Relaxed structures from a DFT study of interstitial Cr in Ta3N5 (Cmcm)

They can include metastable forms and reference structures, such as a clean host or a free molecule. Learned potentials proposed many of the starting structures, and made any amorphous part.

A periodic cell (CrN100Ta60, charge +3, atomic moments summing to 2.7 μB), relaxed in r2SCAN:
161
Lattice="5.8084 -5.1308 10.2984 5.8084 -5.1308 -10.2984 13.553 5.1308 0" pbc="T T T"
Ta 15.498 -1.369 -9.687
N 13.552 -1.965 -9.55
N 5.73 -4.655 -9.102
Ta 13.553 -3.094 -7.764
Ta 9.693 -3.123 -7.727
N 11.617 -2.421 -7.733
N 15.496 -2.428 -7.736
N 5.823 -4.653 -6.383
N 9.7 -4.665 -6.39
N 13.551 -4.645 -6.411
N 15.48 0.463 -6.383
N 9.686 -1.987 -5.921
N 13.555 -2.018 -5.904
N 17.428 -1.981 -5.916
N 21.307 -1.971 -5.905
Ta 9.676 -6.501 -5.764
Ta 7.75 -1.372 -5.772
Ta 11.619 -1.382 -5.769
Ta 15.492 -1.385 -5.77
Ta 19.362 -1.375 -5.764
Ta 5.834 -3.77 -4.544
Ta 9.689 -3.767 -4.536
Ta 13.555 -3.752 -4.513
Ta 17.422 -3.766 -4.531
Ta 15.492 1.349 -4.548
N 3.882 -3.155 -4.393
N 7.755 -3.167 -4.394
N 11.62 -3.166 -4.39
N 15.488 -3.171 -4.386
N 19.353 -3.153 -4.391
N 13.551 1.976 -4.391
N 13.545 -5.664 -3.983
N 9.675 -5.623 -3.935
N 7.763 -0.496 -3.927
N 11.619 -0.491 -3.925
N 15.491 -0.493 -3.926
N 19.364 -0.482 -3.929
N 11.6 -7.779 -2.561
Ta 9.671 -7.138 -2.562
N 5.827 -2.691 -2.578
N 9.691 -2.718 -2.576
N 13.553 -2.727 -2.58
N 17.42 -2.709 -2.573
N 21.282 -2.707 -2.571
Ta 3.891 -2.111 -2.572
Ta 7.77 -2.021 -2.58
Ta 11.621 -2.02 -2.573
Ta 15.495 -2.022 -2.572
Ta 19.358 -2.018 -2.575
N 11.609 2.442 -2.575
N 15.493 2.373 -2.583
Ta 13.54 3.02 -2.57
Ta 13.55 -7.075 -2.532
N 3.565 -0.46 -1.308
N 9.675 -5.613 -1.216
N 13.55 -5.587 -1.196
N 17.433 -5.609 -1.218
N 21.293 -5.615 -1.229
N 7.755 -0.488 -1.228
N 11.619 -0.484 -1.223
N 15.487 -0.485 -1.223
N 19.357 -0.48 -1.224
N 9.671 -8.306 -0.764
N 13.549 -8.286 -0.777
N 7.752 -3.161 -0.761
N 11.615 -3.15 -0.751
N 3.882 -3.144 -0.763
N 19.352 -3.15 -0.754
N 9.684 1.969 -0.758
N 13.555 1.987 -0.76
N 15.485 -3.151 -0.749
Ta 11.611 -8.864 -0.618
Ta 5.835 -3.764 -0.616
Ta 9.686 -3.759 -0.617
Ta 17.421 -3.756 -0.615
Ta 21.286 -3.766 -0.628
Ta 13.551 -3.735 -0.591
Ta 7.747 1.366 -0.63
Ta 11.6 1.363 -0.611
Ta 15.494 1.354 -0.604
Ta 9.67 -6.503 0.613
Ta 13.548 -6.483 0.644
Ta 17.425 -6.491 0.62
Ta 3.858 -1.375 0.626
Ta 7.744 -1.364 0.607
Ta 11.611 -1.368 0.622
Ta 15.488 -1.374 0.627
Ta 19.359 -1.377 0.608
Ta 13.576 3.752 0.63
N 11.614 -7.121 0.748
N 15.482 -7.118 0.743
N 5.803 -1.965 0.747
N 11.633 3.173 0.742
N 9.678 -1.979 0.771
N 13.546 -1.973 0.78
N 17.424 -1.971 0.775
N 21.295 -1.976 0.764
N 15.498 3.146 0.771
N 9.671 -4.657 1.234
N 21.291 -4.652 1.221
N 5.827 -4.65 1.225
N 13.54 -4.647 1.249
N 17.41 -4.648 1.233
N 3.954 0.477 1.192
N 7.747 0.485 1.219
N 11.615 0.488 1.224
N 15.495 0.48 1.23
Ta 11.619 -8.26 2.575
N 9.679 -7.551 2.587
N 13.553 -7.579 2.568
Ta 5.806 -3.135 2.55
Ta 9.679 -3.138 2.558
Ta 13.539 -3.11 2.595
Ta 17.407 -3.12 2.579
Ta 21.292 -3.131 2.563
N 3.884 -2.399 2.56
N 7.737 -2.45 2.571
N 11.595 -2.424 2.594
N 15.482 -2.436 2.588
N 19.36 -2.419 2.591
Ta 11.611 2.022 2.566
Ta 15.492 2.014 2.584
N 13.564 2.725 2.552
N 5.698 -4.669 3.932
N 9.782 -4.671 3.938
N 17.434 -4.656 3.926
N 13.56 -4.65 3.93
N 11.593 0.475 3.914
N 15.478 0.484 3.924
N 11.617 -7.102 4.392
N 5.84 -2.037 4.447
N 13.538 -1.965 4.403
N 17.426 -1.968 4.405
N 21.298 -2.002 4.373
Ta 9.671 -6.538 4.49
N 9.634 -2.035 4.454
Ta 11.614 -1.364 4.531
Ta 15.484 -1.368 4.531
Ta 19.367 -1.407 4.487
Ta 7.739 -1.303 4.454
Ta 5.755 -3.745 5.724
Ta 9.73 -3.741 5.726
Ta 13.567 -3.773 5.776
Ta 17.411 -3.776 5.759
Ta 15.468 1.361 5.776
N 3.854 -3.191 5.936
N 11.628 -3.194 5.936
N 15.492 -3.164 5.909
N 7.74 -3.454 6.191
N 9.39 -5.63 6.405
N 11.622 -0.49 6.365
N 15.472 -0.488 6.373
N 19.651 -0.497 6.405
Cr 7.745 -5.074 7.496
N 13.558 -2.708 7.728
N 9.689 -2.642 7.736
Ta 11.621 -2.002 7.738
Ta 15.476 -2.016 7.725
N 19.671 -0.46 8.993
N 11.619 -3.177 9.533
Ta 9.683 -3.731 9.68

A periodic cell (CrN100Ta60, charge +5, atomic moments summing to 1 μB), relaxed in r2SCAN:
161
Lattice="5.8084 -5.1308 10.2984 5.8084 -5.1308 -10.2984 13.553 5.1308 0" pbc="T T T"
Ta 15.481 -1.376 -9.676
N 13.549 -1.978 -9.54
N 5.859 -4.686 -9.072
Ta 9.695 -3.124 -7.722
Ta 13.548 -3.116 -7.72
N 11.624 -2.41 -7.73
N 15.484 -2.412 -7.718
N 5.813 -4.669 -6.37
N 9.694 -4.645 -6.372
N 13.569 -4.645 -6.368
N 15.522 0.463 -6.369
N 9.695 -1.978 -5.908
N 13.557 -1.979 -5.905
N 17.425 -1.972 -5.907
N 21.297 -1.977 -5.916
Ta 9.681 -6.479 -5.758
Ta 7.761 -1.387 -5.774
Ta 11.624 -1.379 -5.763
Ta 15.484 -1.396 -5.759
Ta 19.342 -1.383 -5.753
Ta 5.821 -3.756 -4.57
Ta 15.494 1.372 -4.568
Ta 9.7 -3.758 -4.527
Ta 13.564 -3.766 -4.526
Ta 17.428 -3.779 -4.534
N 3.877 -3.182 -4.374
N 7.755 -3.163 -4.38
N 11.638 -3.153 -4.382
N 15.505 -3.139 -4.365
N 19.355 -3.146 -4.369
N 13.553 1.981 -4.406
N 9.691 -5.612 -3.922
N 13.561 -5.623 -3.928
N 7.793 -0.478 -3.933
N 11.634 -0.466 -3.931
N 15.452 -0.464 -3.895
N 19.395 -0.472 -3.902
N 11.63 -7.871 -2.595
Ta 9.7 -7.159 -2.585
Ta 13.568 -7.172 -2.59
N 5.825 -2.667 -2.571
N 9.712 -2.685 -2.584
N 13.587 -2.664 -2.557
N 21.288 -2.683 -2.571
Ta 3.877 -1.975 -2.596
Ta 7.834 -1.975 -2.609
Ta 11.646 -1.994 -2.583
Ta 15.515 -1.972 -2.592
Ta 19.352 -1.98 -2.591
N 11.584 2.444 -2.598
N 15.471 2.463 -2.574
Ta 13.467 3.149 -2.617
N 17.433 -2.709 -2.549
N 9.754 -5.639 -1.232
N 13.573 -5.632 -1.243
N 17.43 -5.604 -1.249
N 21.287 -5.615 -1.246
N 3.876 -0.53 -1.207
N 7.748 -0.498 -1.21
N 11.549 -0.484 -1.223
N 15.744 -0.464 -1.109
N 19.133 -0.467 -1.125
N 9.711 -8.313 -0.776
N 13.572 -8.304 -0.77
Ta 5.917 -3.654 -0.815
N 7.809 -3.217 -0.791
N 11.629 -3.156 -0.775
Ta 15.379 1.48 -0.819
N 13.479 1.912 -0.799
N 9.647 1.996 -0.773
Ta 13.519 -3.805 -0.653
Ta 17.435 -3.788 -0.664
Ta 21.358 -3.792 -0.652
N 3.87 -3.276 -0.729
N 15.481 -3.126 -0.693
N 19.387 -3.122 -0.698
Ta 11.648 -8.918 -0.63
Ta 9.732 -3.795 -0.624
Ta 7.723 1.366 -0.619
Ta 11.546 1.359 -0.615
Cr 17.414 0.089 0.339
Ta 9.77 -6.508 0.611
Ta 13.581 -6.518 0.618
Ta 17.431 -6.499 0.626
Ta 7.737 -1.37 0.631
Ta 11.538 -1.355 0.62
Ta 13.536 3.742 0.627
N 5.807 -2.101 0.694
Ta 15.352 -1.592 0.657
Ta 19.501 -1.578 0.655
Ta 3.867 -1.403 0.651
N 15.477 3.016 0.694
N 11.661 -7.155 0.757
N 15.504 -7.127 0.751
N 9.645 -1.995 0.764
N 13.464 -1.932 0.771
N 21.395 -1.943 0.772
N 17.433 -1.835 0.76
N 11.613 3.154 0.761
N 5.403 -4.695 1.188
N 9.743 -4.664 1.218
N 13.527 -4.65 1.195
N 17.431 -4.606 1.188
N 21.336 -4.644 1.202
N 3.879 0.449 1.23
N 15.907 0.434 1.206
N 7.698 0.468 1.233
N 11.544 0.489 1.229
N 15.466 -2.483 2.536
N 19.393 -2.477 2.539
Ta 11.654 -8.274 2.571
N 9.722 -7.589 2.582
N 13.576 -7.565 2.578
Ta 13.479 -3.163 2.601
Ta 21.373 -3.16 2.594
Ta 5.796 -3.098 2.631
Ta 9.662 -3.144 2.578
Ta 17.426 -3.147 2.601
N 7.72 -2.464 2.568
N 3.866 -2.359 2.574
N 11.585 -2.448 2.577
Ta 11.6 2.015 2.579
Ta 15.488 2.04 2.642
N 13.56 2.68 2.576
N 5.851 -4.658 3.871
N 9.673 -4.672 3.923
N 13.518 -4.666 3.917
N 17.427 -4.647 3.912
N 11.616 0.483 3.93
N 15.441 0.483 3.885
N 17.423 -1.95 4.346
N 11.633 -7.126 4.391
N 5.802 -1.982 4.379
N 9.67 -1.985 4.382
N 13.544 -1.978 4.368
N 21.308 -1.985 4.376
Ta 9.698 -6.519 4.52
Ta 7.759 -1.363 4.536
Ta 11.604 -1.375 4.523
Ta 15.472 -1.375 4.529
Ta 19.368 -1.377 4.516
Ta 9.68 -3.768 5.758
Ta 13.547 -3.759 5.758
Ta 17.419 -3.757 5.758
Ta 5.811 -3.748 5.764
Ta 15.485 1.378 5.777
N 3.866 -3.167 5.902
N 7.746 -3.17 5.893
N 11.612 -3.165 5.894
N 15.484 -3.146 5.88
N 15.474 -0.48 6.344
N 19.325 -0.48 6.337
N 9.69 -5.631 6.374
N 11.607 -0.493 6.369
N 9.684 -2.737 7.716
N 13.539 -2.721 7.707
Ta 11.61 -2.032 7.702
Ta 15.456 -2.014 7.705
N 19.351 -0.515 9.075
N 11.612 -3.138 9.542
Ta 9.688 -3.783 9.68

A periodic cell (CrN50Ta30, charge +4, atomic moments summing to 1.8 μB), relaxed in r2SCAN:
81
Lattice="0 -10.2616 0 0 0 10.2984 -9.6807 -5.1308 0" pbc="T T T"
Ta -7.848 -11.696 0.565
Ta -3.813 -11.705 0.564
Ta -1.968 -6.476 0.621
Ta -0.013 -1.344 0.612
Ta -5.829 -6.498 0.696
N -7.787 -7.099 0.768
N -3.886 -7.092 0.764
N -0.055 -7.11 0.751
N -1.931 -1.98 0.76
N -5.834 -11.725 0.87
Cr -5.834 -9.714 1.117
N -5.829 -4.556 1.122
N -7.736 -9.779 1.224
N -3.939 -9.78 1.222
N -0.017 -9.763 1.209
N -1.974 -4.632 1.21
N -5.837 -7.867 2.414
N -7.766 -12.705 2.536
N -3.909 -2.436 2.537
Ta -0.025 -8.257 2.568
Ta -7.881 -8.198 2.599
Ta -3.804 -8.2 2.602
N -1.921 -7.53 2.575
Ta -5.844 -3.135 2.595
Ta -1.976 -3.123 2.572
N -0.073 -2.389 2.584
N -7.835 -9.779 3.9
N -3.823 -9.778 3.901
N -0.049 -9.77 3.926
N -5.843 -4.653 3.883
N -1.923 -4.641 3.925
N -7.754 -7.074 4.327
N -3.919 -7.072 4.326
N -5.839 -12.258 4.382
N -0.029 -7.103 4.39
N -1.968 -1.973 4.391
Ta -7.795 -11.643 4.501
Ta -3.88 -11.644 4.5
Ta -1.946 -6.476 4.529
Ta -0.044 -1.348 4.526
Ta -5.835 -6.483 4.557
Ta -7.769 -8.914 5.719
Ta -3.896 -8.915 5.72
Ta -5.836 -3.683 5.729
Ta -0.04 -8.88 5.758
Ta -1.95 -3.75 5.76
N -7.779 -13.416 5.895
N -9.676 -8.276 5.924
N -5.832 -8.28 5.862
N -1.99 -8.278 5.928
N -3.889 -3.151 5.89
N -7.721 -10.742 6.342
N -3.962 -10.741 6.343
N -5.823 -5.609 6.338
N -1.974 -5.603 6.369
N -0.038 -0.471 6.37
Ta -5.829 -7.094 7.604
N -5.833 -12.988 7.681
Ta -7.772 -12.249 7.686
Ta -3.886 -12.25 7.684
N -0.014 -7.802 7.722
Ta -1.929 -7.119 7.705
N -1.971 -2.678 7.719
Ta -0.052 -1.99 7.699
N -7.715 -7.842 7.784
N -3.949 -7.838 7.783
N -7.92 -10.736 9.044
N -3.736 -10.738 9.043
N -5.847 -5.738 9.09
N -9.66 -5.608 9.061
N -1.998 -5.608 9.063
N -1.914 -8.288 9.532
Ta -5.841 -3.875 9.528
N -0.074 -3.158 9.526
N -7.716 -13.378 9.568
Ta -7.892 -8.874 9.554
Ta -3.781 -8.879 9.554
N -3.953 -3.119 9.563
Ta -0.002 -8.898 9.66
Ta -1.992 -3.768 9.663
N -5.832 -8.566 9.884

A periodic cell (CrN50Ta30, charge +2, atomic moments summing to 3.4 μB), relaxed in r2SCAN:
81
Lattice="0 -10.2616 0 0 0 10.2984 -9.6807 -5.1308 0" pbc="T T T"
Ta -7.744 -11.678 0.609
Ta -3.876 -11.678 0.612
Ta -5.811 -6.522 0.627
Ta -1.922 -6.52 0.629
Ta -0.02 -1.386 0.631
N -5.812 -12.254 0.794
N -9.678 -12.237 0.783
N -7.758 -7.131 0.783
N -3.874 -7.129 0.779
N -1.948 -1.982 0.778
N -0.017 -9.798 1.237
N -5.815 -4.673 1.226
N -1.939 -4.671 1.236
N -7.481 -9.807 1.28
N -4.15 -9.808 1.284
Ta -9.679 -13.406 2.589
N -7.745 -12.755 2.594
Cr -5.818 -10.238 2.592
Ta -7.774 -8.172 2.591
Ta -3.872 -8.176 2.59
N -1.933 -7.6 2.591
N -5.815 -7.494 2.591
Ta -5.826 -3.191 2.589
Ta -1.97 -3.149 2.59
N -3.885 -2.474 2.592
N -0.022 -2.461 2.592
N -7.46 -9.808 3.903
N -4.158 -9.809 3.907
N -1.937 -4.671 3.946
N -0.013 -9.799 3.95
N -5.801 -4.675 3.961
N -5.814 -12.259 4.392
N -9.68 -12.236 4.398
N -7.758 -7.135 4.398
N -3.873 -7.132 4.405
N -1.95 -1.985 4.403
Ta -7.747 -11.679 4.573
Ta -3.881 -11.679 4.573
Ta -5.811 -6.522 4.561
Ta -1.924 -6.517 4.556
Ta -0.023 -1.388 4.553
Ta -7.734 -8.905 5.797
Ta -3.89 -8.903 5.795
Ta -0.009 -8.921 5.789
Ta -5.812 -3.786 5.798
Ta -1.935 -3.787 5.789
N -7.745 -13.425 5.923
N -9.672 -8.32 5.915
N -5.81 -8.284 5.938
N -1.946 -8.323 5.919
N -3.873 -3.165 5.928
N -7.811 -10.757 6.379
N -3.814 -10.755 6.381
N -9.67 -5.64 6.395
N -5.823 -5.624 6.407
N -1.95 -5.641 6.393
N -5.807 -12.949 7.744
Ta -7.748 -12.288 7.742
Ta -3.853 -12.288 7.741
N -7.739 -7.891 7.741
N -3.878 -7.881 7.743
N -0.004 -7.855 7.743
Ta -9.676 -7.175 7.741
Ta -5.8 -7.161 7.743
Ta -1.924 -7.173 7.742
N -1.929 -2.729 7.741
N -7.798 -10.756 9.101
N -3.819 -10.754 9.1
N -9.666 -5.641 9.086
N -5.813 -5.621 9.076
N -1.943 -5.639 9.088
N -7.747 -13.427 9.56
N -9.673 -8.319 9.57
N -5.811 -8.284 9.554
N -1.946 -8.322 9.569
N -3.874 -3.164 9.559
Ta -7.738 -8.902 9.684
Ta -3.89 -8.903 9.683
Ta -0.01 -8.921 9.691
Ta -5.814 -3.786 9.679
Ta -1.937 -3.785 9.691

A periodic cell (CrN50Ta30, charge +2, atomic moments summing to 3.4 μB), relaxed in r2SCAN:
81
Lattice="0 -10.2616 0 0 0 10.2984 -9.6807 -5.1308 0" pbc="T T T"
Ta -9.652 -6.511 0.546
Ta -7.701 -11.657 0.63
Ta -3.865 -11.631 0.611
Ta -5.76 -6.5 0.609
Ta -1.921 -6.525 0.632
N -5.788 -12.245 0.739
N -3.841 -7.114 0.741
N -9.656 -12.273 0.757
N -7.728 -7.093 0.787
N -1.901 -1.964 0.786
N -9.66 -14.948 1.235
N -7.695 -9.795 1.232
N -3.862 -9.786 1.214
N -5.769 -4.657 1.215
N -1.934 -4.664 1.233
Ta -9.663 -13.414 2.545
Ta -7.637 -8.213 2.532
Ta -2.002 -3.081 2.531
N -7.718 -12.729 2.572
Ta -3.842 -8.269 2.567
N -1.915 -7.595 2.581
N -5.737 -7.534 2.562
Ta -5.8 -3.139 2.565
N -3.894 -2.4 2.554
N -9.655 -7.897 2.676
Cr -9.655 -9.971 3.488
N -7.698 -9.8 3.914
N -3.847 -9.783 3.929
N -5.769 -4.654 3.928
N -1.925 -4.668 3.915
N -9.646 -14.869 3.984
N -9.651 -11.927 4.241
N -5.756 -12.263 4.391
N -7.719 -7.099 4.358
N -3.874 -7.125 4.395
N -1.915 -1.973 4.355
Ta -3.843 -11.627 4.533
Ta -9.655 -6.522 4.53
Ta -5.787 -6.497 4.535
Ta -7.652 -11.684 4.585
Ta -1.977 -6.554 4.579
Ta -9.656 -14.095 5.845
Ta -7.687 -8.888 5.811
Ta -3.847 -8.904 5.774
Ta -5.784 -3.774 5.769
Ta -1.946 -3.759 5.812
N -7.741 -13.407 5.888
N -9.653 -8.288 5.883
N -5.775 -8.306 5.91
N -1.88 -8.275 5.881
N -3.851 -3.171 5.913
N -3.823 -10.753 6.374
N -7.668 -10.741 6.39
N -9.666 -5.649 6.394
N -5.815 -5.622 6.374
N -1.967 -5.612 6.39
N -9.651 -12.984 7.738
N -5.784 -12.966 7.719
Ta -7.704 -12.281 7.742
Ta -3.845 -12.282 7.732
N -7.716 -7.86 7.714
N -3.836 -7.835 7.713
Ta -9.645 -7.195 7.732
Ta -5.764 -7.152 7.732
Ta -1.902 -7.148 7.742
N -1.908 -2.731 7.716
N -7.731 -10.76 9.079
N -3.849 -10.751 9.064
N -9.65 -5.638 9.075
N -5.775 -5.622 9.063
N -1.891 -5.629 9.081
N -7.719 -13.434 9.539
N -9.653 -8.315 9.537
N -5.788 -8.298 9.534
N -1.91 -8.303 9.537
N -3.839 -3.168 9.538
Ta -9.657 -14.01 9.685
Ta -7.714 -8.921 9.683
Ta -3.853 -8.9 9.67
Ta -5.779 -3.77 9.671
Ta -1.919 -3.789 9.683

A periodic cell (CrN50Ta30, charge +6), relaxed in r2SCAN:
81
Lattice="0 -10.2616 0 0 0 10.2984 -9.6807 -5.1308 0" pbc="T T T"
Ta -7.748 -11.642 0.598
Ta -3.851 -11.628 0.57
Ta -1.962 -6.491 0.576
N -5.809 -12.216 0.723
N -0.01 -7.093 0.724
Ta -5.734 -6.475 0.675
Ta -0.076 -1.348 0.684
N -3.879 -7.079 0.767
N -1.933 -1.945 0.753
N -7.737 -9.694 1.075
N -3.844 -9.784 1.176
N -0.292 -9.733 1.202
N -1.967 -4.652 1.177
N -5.525 -4.598 1.194
N -7.731 -6.323 1.566
Ta -0.062 -8.196 2.442
Ta -5.762 -3.067 2.432
N -7.751 -12.614 2.509
Ta -7.756 -8.458 2.547
Ta -3.869 -8.335 2.532
Ta -1.947 -3.201 2.529
N -0.015 -2.594 2.546
N -3.88 -2.426 2.542
N -5.796 -7.729 2.569
N -1.935 -7.543 2.552
Cr -7.758 -5.558 3.199
N -9.199 -15.025 3.822
N -6.314 -4.781 3.795
N -3.879 -9.807 3.93
N -1.916 -4.671 3.933
N -7.745 -9.799 3.958
N -7.756 -6.938 4.263
N -9.67 -12.395 4.375
N -5.823 -12.406 4.374
N -3.812 -7.099 4.359
N -2 -1.971 4.355
Ta -7.745 -11.751 4.476
Ta -3.924 -11.672 4.503
Ta -1.886 -6.537 4.501
Ta -5.643 -6.677 4.632
Ta -0.177 -1.528 4.658
Ta -7.755 -9.023 5.81
Ta -3.864 -8.964 5.77
Ta -0.015 -8.857 5.85
N -9.651 -8.276 5.833
N -5.845 -8.281 5.828
Ta -1.952 -3.836 5.773
N -7.744 -13.424 5.9
N -1.955 -8.321 5.89
Ta -5.801 -3.728 5.86
N -3.854 -3.196 5.894
N -5.652 -5.62 6.32
N -0.182 -0.484 6.338
N -7.759 -10.808 6.366
N -3.937 -10.785 6.357
N -1.889 -5.653 6.362
N -5.792 -13.041 7.681
Ta -7.749 -12.353 7.713
N -0.017 -7.907 7.682
N -7.745 -7.839 7.67
N -3.935 -7.829 7.708
Ta -1.99 -7.161 7.711
N -1.875 -2.695 7.718
Ta -3.812 -2.028 7.713
Ta -9.655 -7.077 7.777
Ta -5.822 -7.081 7.761
N -7.754 -10.804 8.992
N -3.915 -10.738 9.031
N -1.91 -5.608 9.034
N -9.532 -5.613 9.118
N -5.943 -5.612 9.111
Ta -7.745 -8.994 9.465
N -1.978 -8.287 9.503
N -3.838 -3.151 9.509
N -7.747 -13.39 9.562
Ta -3.916 -8.894 9.646
N -9.599 -8.221 9.62
N -5.889 -8.215 9.612
Ta -1.902 -3.761 9.638
Ta -0.047 -8.881 9.666
Ta -5.779 -3.75 9.652

A periodic cell (CrN50Ta30, charge +1, atomic moments summing to 2.6 μB), relaxed in r2SCAN:
81
Lattice="0 -10.2616 0 0 0 10.2984 -9.6807 -5.1308 0" pbc="T T T"
Ta -7.742 -11.612 0.59
Ta -3.865 -11.632 0.623
Ta -9.674 -6.518 0.611
Ta -5.804 -6.522 0.584
Ta -1.944 -6.5 0.612
N -5.817 -12.22 0.745
N -0.005 -7.117 0.743
N -7.743 -7.092 0.757
N -3.87 -7.094 0.761
N -1.936 -1.952 0.76
N -7.754 -9.769 1.196
N -3.863 -9.777 1.214
N -6.057 -4.656 1.249
N -1.952 -4.648 1.211
N -9.387 -14.918 1.265
Ta -5.875 -13.284 2.568
N -7.773 -12.52 2.567
Ta -7.762 -8.282 2.565
Ta -3.899 -8.247 2.566
Ta -0.003 -8.159 2.566
N -5.819 -7.598 2.56
N -1.937 -7.565 2.564
Cr -7.68 -5.103 2.594
Ta -1.953 -3.117 2.566
N -0.011 -2.469 2.562
N -3.879 -2.433 2.566
N -9.375 -14.911 3.881
N -7.764 -9.766 3.938
N -3.855 -9.774 3.922
N -6.039 -4.647 3.889
N -1.951 -4.646 3.924
N -5.82 -12.209 4.385
N -7.741 -7.074 4.354
N -3.873 -7.091 4.368
N -0.01 -7.117 4.388
N -1.937 -1.95 4.367
Ta -7.749 -11.613 4.547
Ta -3.869 -11.629 4.513
Ta -1.95 -6.498 4.525
Ta 0 -1.385 4.533
Ta -5.804 -6.514 4.565
Ta -9.664 -14.006 5.779
Ta -7.748 -8.884 5.768
Ta -3.866 -8.901 5.764
Ta -5.81 -3.76 5.759
Ta -1.94 -3.766 5.759
N -7.737 -13.391 5.917
N -5.806 -8.282 5.907
N -1.925 -8.296 5.889
N -3.878 -3.168 5.884
N 0 -3.134 5.894
N -0.086 -0.47 6.348
N -7.751 -10.716 6.389
N -3.887 -10.749 6.367
N -5.773 -5.601 6.379
N -1.916 -5.615 6.372
N -9.671 -13.006 7.717
N -5.803 -12.978 7.718
Ta -7.721 -12.274 7.716
Ta -3.863 -12.275 7.719
N -7.751 -7.788 7.72
N -3.855 -7.835 7.718
Ta -5.79 -7.145 7.72
Ta -1.932 -7.148 7.718
N -1.942 -2.707 7.715
Ta -0.012 -1.998 7.72
N -7.752 -10.724 9.043
N -3.879 -10.749 9.064
N -5.746 -5.606 9.064
N -1.918 -5.617 9.059
N -0.068 -0.472 9.082
N -7.738 -13.398 9.514
N -5.806 -8.284 9.529
N -1.924 -8.301 9.547
N -3.879 -3.168 9.548
N -0.004 -3.141 9.533
Ta -9.665 -14.009 9.652
Ta -7.751 -8.885 9.655
Ta -3.867 -8.9 9.67
Ta -5.815 -3.762 9.673
Ta -1.944 -3.769 9.672

A periodic cell (CrN50Ta30, charge +3, atomic moments summing to 2.6 μB), relaxed in r2SCAN:
81
Lattice="0 -10.2616 0 0 0 10.2984 -9.6807 -5.1308 0" pbc="T T T"
Cr -1.936 -10.284 0.005
Ta -7.777 -11.639 0.64
Ta -5.77 -6.506 0.633
Ta -1.931 -6.514 0.649
Ta -3.977 -11.773 0.746
N -3.864 -7.19 0.698
N -0.011 -7.189 0.691
Ta -9.568 -6.642 0.739
N -5.872 -12.233 0.783
N -7.678 -7.107 0.789
N -1.935 -1.921 0.784
N -7.787 -9.798 1.223
N -3.606 -9.829 1.164
N -0.27 -9.831 1.167
N -5.777 -4.666 1.221
N -1.933 -4.657 1.219
N -7.793 -12.765 2.566
Ta -7.692 -8.299 2.613
Ta -3.845 -8.316 2.57
Ta -0.042 -8.322 2.563
N -9.659 -7.608 2.575
N -5.766 -7.623 2.575
N -1.938 -7.55 2.558
Ta -5.877 -3.174 2.609
Ta -1.942 -3.147 2.598
N -3.896 -2.487 2.576
N -9.655 -14.949 3.918
N -7.734 -9.81 3.934
N -3.891 -9.819 3.917
N -5.807 -4.679 3.935
N -1.926 -4.671 3.927
N -5.824 -12.259 4.379
N -7.736 -7.13 4.382
N -3.86 -7.148 4.381
N -0.012 -7.147 4.383
N -1.939 -1.986 4.371
Ta -7.761 -11.661 4.537
Ta -5.793 -6.536 4.534
Ta -1.933 -6.523 4.538
Ta -3.885 -11.668 4.562
Ta -9.672 -6.536 4.56
Ta -9.67 -14.033 5.74
Ta -3.877 -8.904 5.742
Ta -7.758 -8.901 5.772
Ta -5.794 -3.774 5.765
Ta -1.938 -3.783 5.761
N -7.731 -13.44 5.927
N -5.815 -8.307 5.921
N -1.933 -8.323 5.929
N -3.86 -3.16 5.918
N -0.011 -3.159 5.92
N -7.748 -10.758 6.369
N -3.895 -10.751 6.387
N -9.663 -5.619 6.387
N -5.817 -5.626 6.368
N -1.945 -5.637 6.375
N -9.66 -12.949 7.729
N -5.759 -12.933 7.736
Ta -7.675 -12.265 7.694
Ta -3.829 -12.25 7.74
N -7.786 -7.815 7.726
N -3.891 -7.826 7.729
Ta -1.932 -7.15 7.703
Ta -5.86 -7.138 7.69
N -1.933 -2.759 7.744
Ta -0.028 -1.992 7.732
N -7.776 -10.771 9.082
N -3.603 -10.74 9.141
N -1.939 -5.651 9.085
N -5.766 -5.64 9.079
N -0.269 -0.479 9.14
N -7.681 -13.465 9.517
N -1.937 -8.395 9.524
N -5.874 -8.329 9.512
Ta -9.581 -13.927 9.552
Ta -3.982 -8.795 9.564
N -3.862 -3.119 9.612
N -0.009 -3.118 9.605
Ta -7.783 -8.932 9.668
Ta -5.777 -3.799 9.662
Ta -1.941 -3.792 9.657
